Relaxed structures: MgGeN2

In MgGeN2, one Ge atom in 8 was replaced by V or Co. All runs used one cell of 32 atoms, in which the atoms and the lattice relaxed.

V substituting for Ge in MgGeN2 (Pna21), 1 in 8, spin-polarized, relaxed in HSE06:
32
Lattice="-5.5221 0.0051 -5.1638 5.5205 -0.0057 -5.162 0.0073 -6.5895 5.1625" pbc="T T T"
Mg -0.47 -0.82 -7.739
N -0.333 -3.985 -5.874
N 2.236 -2.354 -5.613
N -0.597 -0.96 -5.63
Mg 0.465 -5.763 -5.156
V 0.422 -2.453 -5.135
Ge -2.384 -0.821 -5.122
Ge 3.19 -0.825 -5.122
N -5.184 -2.591 -3.273
N 0.331 -2.599 -3.272
N -2.439 -0.699 -3.264
N 3.105 -0.697 -3.265
N 0.565 -5.644 -3.051
N 3.322 -4.252 -3.067
N -2.193 -4.241 -3.057
Mg -3.231 -2.484 -2.57
Mg 2.295 -2.482 -2.595
Mg -0.471 -0.812 -2.594
Ge -3.164 -5.756 -2.543
Ge 2.359 -5.763 -2.537
Ge -0.401 -4.13 -2.531
N -3.113 -5.88 -0.687
N 2.44 -5.891 -0.683
N -0.326 -4.005 -0.676
N 2.194 -2.347 -0.491
N -0.545 -0.942 -0.486
Mg 0.482 -5.788 -0.009
Mg -2.279 -4.117 0.001
Mg 3.238 -4.1 0.004
Ge 0.408 -2.465 0.034
N 0.571 -5.644 2.083
Ge -0.404 -4.134 2.601

V substituting for Ge in MgGeN2 (Pna21), 1 in 8, spin-polarized, relaxed in PBEsol:
32
Lattice="-5.5322 0.0056 -5.176 5.5317 -0.0058 -5.1755 0.007 -6.6105 5.1756" pbc="T T T"
Mg -0.467 -0.825 -7.751
N -0.325 -3.99 -5.884
N 2.24 -2.363 -5.624
N -0.592 -0.966 -5.641
Mg 0.463 -5.779 -5.167
V 0.425 -2.459 -5.145
Ge -2.392 -0.824 -5.135
Ge 3.2 -0.825 -5.136
N -5.193 -2.594 -3.279
N 0.329 -2.606 -3.287
N -2.444 -0.707 -3.267
N 3.115 -0.703 -3.269
N 0.562 -5.669 -3.061
N 3.323 -4.26 -3.08
N -2.201 -4.247 -3.066
Ge -3.169 -5.774 -2.55
Mg -3.239 -2.492 -2.569
Mg 2.298 -2.489 -2.607
Mg -0.47 -0.815 -2.605
Ge 2.364 -5.781 -2.543
Ge -0.401 -4.145 -2.535
N -3.122 -5.893 -0.686
N 2.448 -5.902 -0.68
N -0.328 -4.024 -0.671
N 2.2 -2.36 -0.502
N -0.541 -0.941 -0.496
Mg 0.485 -5.811 -0.01
Mg -2.287 -4.13 0.001
Mg 3.248 -4.107 0.005
Ge 0.409 -2.473 0.032
N 0.569 -5.668 2.083
Ge -0.405 -4.148 2.604

V substituting for Ge in MgGeN2 (Pna21), 1 in 8, spin-polarized, relaxed in r2SCAN:
32
Lattice="-5.5294 0.0055 -5.1726 5.5275 -0.0066 -5.1706 0.0082 -6.5963 5.1709" pbc="T T T"
Mg -0.472 -0.821 -7.752
N -0.337 -3.993 -5.884
N 2.246 -2.36 -5.625
N -0.6 -0.956 -5.645
Mg 0.466 -5.768 -5.163
V 0.424 -2.455 -5.144
Ge -2.389 -0.82 -5.131
Ge 3.196 -0.826 -5.13
N -5.19 -2.591 -3.276
N 0.333 -2.599 -3.273
N -2.441 -0.702 -3.268
N 3.11 -0.7 -3.269
N 0.565 -5.653 -3.059
N 3.324 -4.254 -3.077
N -2.196 -4.242 -3.064
Mg -3.235 -2.487 -2.573
Mg 2.297 -2.485 -2.599
Mg -0.472 -0.812 -2.597
Ge -3.167 -5.762 -2.548
Ge 2.363 -5.769 -2.541
Ge -0.399 -4.134 -2.533
N -3.12 -5.882 -0.688
N 2.443 -5.896 -0.682
N -0.326 -4.012 -0.673
N 2.198 -2.353 -0.494
N -0.542 -0.939 -0.489
Mg 0.484 -5.796 -0.011
Mg -2.281 -4.123 0
Mg 3.243 -4.104 0.005
Ge 0.41 -2.468 0.035
N 0.572 -5.654 2.082
Ge -0.405 -4.14 2.604

V substituting for Ge in MgGeN2 (Pna21), 1 in 8, spin-polarized, relaxed in r2SCAN+rVV10:
32
Lattice="-5.5189 0.0057 -5.1614 5.5169 -0.0067 -5.1593 0.0083 -6.5865 5.1597" pbc="T T T"
Mg -0.47 -0.819 -7.735
N -0.338 -3.988 -5.869
N 2.243 -2.358 -5.614
N -0.597 -0.953 -5.634
Mg 0.463 -5.76 -5.152
V 0.424 -2.451 -5.134
Ge -2.384 -0.819 -5.119
Ge 3.191 -0.825 -5.119
N -5.179 -2.585 -3.267
N 0.333 -2.593 -3.265
N -2.436 -0.702 -3.258
N 3.105 -0.701 -3.26
N 0.562 -5.646 -3.053
N -2.193 -4.235 -3.059
N 3.316 -4.247 -3.071
Mg -3.228 -2.483 -2.568
Mg 2.294 -2.482 -2.593
Mg -0.469 -0.811 -2.592
Ge -3.162 -5.754 -2.542
Ge 2.357 -5.761 -2.535
Ge -0.399 -4.128 -2.528
N -3.115 -5.872 -0.684
N 2.438 -5.886 -0.679
N -0.326 -4.007 -0.67
N 2.196 -2.35 -0.494
N -0.539 -0.937 -0.49
Mg 0.482 -5.788 -0.011
Mg -2.277 -4.117 0
Mg 3.235 -4.098 0.005
Ge 0.41 -2.464 0.035
N 0.569 -5.646 2.076
Ge -0.405 -4.134 2.599

Co substituting for Ge in MgGeN2 (Pna21), 1 in 8, spin-polarized, relaxed in HSE06:
32
Lattice="-5.5073 0.0004 -5.1651 5.5078 -0.0002 -5.1659 0.0001 -6.5925 5.1656" pbc="T T T"
Mg -0.462 -0.831 -7.731
N -0.326 -3.999 -5.876
N 2.227 -2.331 -5.641
N -0.583 -0.942 -5.636
Mg 0.467 -5.776 -5.154
Co 0.413 -2.475 -5.119
Ge -2.366 -0.823 -5.126
Ge 3.179 -0.818 -5.124
N -5.177 -2.6 -3.282
N 0.323 -2.611 -3.254
N -2.435 -0.701 -3.269
N 3.098 -0.695 -3.267
N 0.555 -5.65 -3.051
N -2.198 -4.246 -3.059
N 3.308 -4.248 -3.072
Mg -3.233 -2.483 -2.571
Mg 2.288 -2.478 -2.601
Mg -0.472 -0.813 -2.603
Ge -3.16 -5.763 -2.543
Ge 2.349 -5.761 -2.537
Ge -0.413 -4.141 -2.525
N -3.103 -5.883 -0.688
N 2.437 -5.88 -0.683
N -0.333 -4.008 -0.674
N 2.192 -2.342 -0.495
N -0.544 -0.944 -0.492
Mg 0.481 -5.791 -0.003
Mg -2.293 -4.11 -0.001
Mg 3.23 -4.086 0.007
Ge 0.405 -2.467 0.029
N 0.561 -5.647 2.089
Ge -0.407 -4.134 2.599

Co substituting for Ge in MgGeN2 (Pna21), 1 in 8, spin-polarized, relaxed in PBEsol (doubtful):
32
Lattice="-5.4647 0.0005 -5.1186 5.5305 -0.0014 -5.1891 -0.0318 -6.6466 5.1533" pbc="T T T"
Mg -0.393 -0.85 -7.693
N -0.252 -4.032 -5.821
N 2.254 -2.362 -5.643
N -0.518 -0.941 -5.569
Mg 0.498 -5.833 -5.145
Co 0.451 -2.458 -5.118
Ge -2.328 -0.835 -5.087
Ge 3.204 -0.828 -5.143
N 0.263 -2.626 -3.301
N 3.115 -0.715 -3.271
N -5.144 -2.62 -3.235
N -2.43 -0.714 -3.227
N 3.319 -4.277 -3.077
N 0.561 -5.71 -3.047
N -2.201 -4.29 -3.048
Mg 2.278 -2.503 -2.646
Mg -0.458 -0.813 -2.604
Ge -3.139 -5.823 -2.523
Ge 2.364 -5.805 -2.543
Ge -0.408 -4.187 -2.54
Mg -3.198 -2.514 -2.538
N -3.082 -5.935 -0.661
N 2.448 -5.917 -0.685
N -0.322 -4.036 -0.681
N 2.196 -2.363 -0.529
N -0.532 -0.951 -0.494
Mg 0.489 -5.82 -0.01
Mg -2.289 -4.144 0.005
Mg 3.249 -4.11 -0.023
Ge 0.407 -2.486 0.024
N 0.534 -5.7 2.076
Ge -0.399 -4.163 2.619

Co substituting for Ge in MgGeN2 (Pna21), 1 in 8, spin-polarized, relaxed in r2SCAN:
32
Lattice="-5.5143 -0.0003 -5.1748 5.5134 0.0004 -5.174 0 -6.598 5.1745" pbc="T T T"
Mg -0.465 -0.832 -7.741
N -0.33 -4.006 -5.888
N 2.232 -2.33 -5.655
N -0.586 -0.938 -5.649
Mg 0.464 -5.779 -5.162
Co 0.414 -2.478 -5.128
Ge -2.369 -0.821 -5.136
Ge 3.185 -0.818 -5.131
N -5.183 -2.602 -3.285
N 0.324 -2.614 -3.255
N -2.437 -0.705 -3.274
N 3.102 -0.697 -3.271
N 0.553 -5.657 -3.059
N -2.202 -4.247 -3.067
N 3.308 -4.248 -3.081
Mg -3.238 -2.485 -2.575
Mg 2.288 -2.48 -2.604
Mg -0.472 -0.817 -2.608
Ge -3.165 -5.768 -2.547
Ge 2.351 -5.765 -2.541
Ge -0.414 -4.144 -2.526
N -3.112 -5.884 -0.688
N 2.439 -5.883 -0.683
N -0.335 -4.015 -0.669
N 2.196 -2.346 -0.497
N -0.54 -0.941 -0.496
Mg 0.48 -5.8 -0.004
Mg -2.297 -4.112 -0.003
Mg 3.236 -4.089 0.007
Ge 0.406 -2.469 0.031
N 0.561 -5.656 2.088
Ge -0.409 -4.14 2.603

Co substituting for Ge in MgGeN2 (Pna21), 1 in 8, spin-polarized, relaxed in r2SCAN+rVV10:
32
Lattice="-5.503 -0.0006 -5.1638 5.502 0.0003 -5.163 0 -6.588 5.1632" pbc="T T T"
Mg -0.462 -0.832 -7.724
N -0.329 -4.002 -5.874
N 2.229 -2.328 -5.643
N -0.582 -0.937 -5.637
Mg 0.462 -5.771 -5.151
Co 0.414 -2.475 -5.117
Ge -2.364 -0.821 -5.125
Ge 3.18 -0.817 -5.121
N -5.172 -2.597 -3.277
N -2.432 -0.705 -3.265
N 3.097 -0.697 -3.262
N 0.324 -2.609 -3.247
N 0.55 -5.65 -3.054
N -2.2 -4.239 -3.062
N 3.299 -4.24 -3.076
Mg -3.231 -2.482 -2.57
Mg 2.285 -2.476 -2.599
Mg -0.47 -0.816 -2.603
Ge -3.16 -5.76 -2.542
Ge 2.345 -5.757 -2.536
Ge -0.414 -4.138 -2.521
N -3.106 -5.874 -0.685
N 2.433 -5.873 -0.68
N -0.336 -4.01 -0.666
N 2.194 -2.343 -0.498
N -0.537 -0.939 -0.497
Mg 0.478 -5.792 -0.004
Mg -2.295 -4.105 -0.004
Mg 3.229 -4.082 0.007
Ge 0.406 -2.466 0.03
N 0.558 -5.649 2.081
Ge -0.408 -4.134 2.597
